Relaxed structures: Sn2GeSiO8

One point defect at a time was put into Sn2GeSiO8: Si vacancy; Ge vacancy; Si-on-Sn antisite. The perfect cell has 48 atoms. Its lattice was held, and the atoms relaxed.

A neutral Si vacancy in Sn2GeSiO8 (P2/m), 48-atom cell, spin-polarized, relaxed in PBEsol:
{"group": "C2/m", "cell": {"a": 9.085, "b": 12.022, "c": 10.082, "beta": 115.52}, "sites": [["Ge", "4e", 0.25, 0.25, 0], ["Ge", "4i", 0.2473, 0, 0.0003], ["O", "4i", 0.0675, 0, 0.3614], ["O", "4i", 0.0775, 0.5, 0.3616], ["O", "4i", 0.175, 0, 0.1451], ["O", "4i", 0.1893, 0.5, 0.1555], ["O", "8j", 0.0657, 0.2547, 0.3578], ["O", "8j", 0.1097, 0.376, 0.9106], ["O", "8j", 0.1125, 0.1267, 0.9056], ["O", "8j", 0.1303, 0.3828, 0.5869], ["O", "8j", 0.1395, 0.1616, 0.5914], ["O", "8j", 0.1743, 0.246, 0.147], ["Si", "2d", 0, 0.5, 0.5], ["Si", "4h", 0, 0.2647, 0.5], ["Sn", "8j", 0.1251, 0.1226, 0.2611], ["Sn", "8j", 0.1279, 0.3749, 0.2524]]}

A neutral Ge vacancy in Sn2GeSiO8 (P2/m), 48-atom cell, spin-polarized, relaxed in PBEsol:
{"group": "C2/m", "cell": {"a": 9.085, "b": 12.022, "c": 10.082, "beta": 115.52}, "sites": [["Ge", "2b", 0, 0.5, 0], ["Ge", "4g", 0, 0.2552, 0], ["O", "4i", 0.0657, 0, 0.8475], ["O", "4i", 0.0764, 0.5, 0.8495], ["O", "4i", 0.1796, 0, 0.6336], ["O", "4i", 0.1827, 0.5, 0.6378], ["O", "8j", 0.0699, 0.2515, 0.8479], ["O", "8j", 0.1167, 0.3754, 0.4141], ["O", "8j", 0.1201, 0.1263, 0.4123], ["O", "8j", 0.1383, 0.3791, 0.0934], ["O", "8j", 0.1452, 0.1444, 0.0953], ["O", "8j", 0.1769, 0.2471, 0.6345], ["Si", "4f", 0.25, 0.25, 0.5], ["Si", "4i", 0.2489, 0.5, 0.4993], ["Sn", "8j", 0.122, 0.1229, 0.7458], ["Sn", "8j", 0.1247, 0.3748, 0.7413]]}

A neutral Si-on-Sn antisite in Sn2GeSiO8 (P2/m), 48-atom cell, relaxed in PBEsol:
48
Lattice="-4.5423 6.011 -0.0497 -4.5423 -6.011 -0.0497 -4.4427 0 9.0505" pbc="T T T"
O -5.946 -2.977 0.731
O -5.946 2.977 0.731
O -5.96 0 0.815
O -1.466 0 0.759
O -8.161 -1.503 1.244
O -8.161 1.503 1.244
O -3.574 -1.503 1.331
O -3.574 1.503 1.331
Sn -9.109 0 2.198
Sn -4.533 -3.01 2.293
Sn -4.494 0 2.338
Sn -4.533 3.01 2.293
O -5.56 -4.509 3.233
O -5.56 4.509 3.233
O -5.509 -1.504 3.259
O -5.509 1.504 3.259
O -7.59 0 3.643
O -7.622 -2.915 3.734
O -7.622 2.915 3.734
O -2.989 0 3.819
Si -6.822 -1.456 4.479
Si -6.822 1.456 4.479
Si -6.711 -4.524 4.561
Si -6.711 4.524 4.561
O -5.98 -3.009 5.31
O -10.371 0 5.345
O -5.957 0 5.255
O -5.98 3.009 5.31
O -8.002 -4.491 5.74
O -8.002 4.491 5.74
O -8.086 -1.318 5.787
O -8.086 1.318 5.787
Sn -8.995 -2.933 6.652
Si -8.986 0 6.682
Sn -4.466 0 6.709
Sn -8.995 2.933 6.652
O -9.831 -1.314 7.555
O -9.831 1.314 7.555
O -5.386 -1.531 7.652
O -5.386 1.531 7.652
O -7.64 0 8.043
O -7.526 -3.032 8.124
O -12.104 0 8.124
O -7.526 3.032 8.124
Ge -11.214 -1.471 8.955
Ge -6.748 -1.502 8.958
Ge -11.214 1.471 8.955
Ge -6.748 1.502 8.958
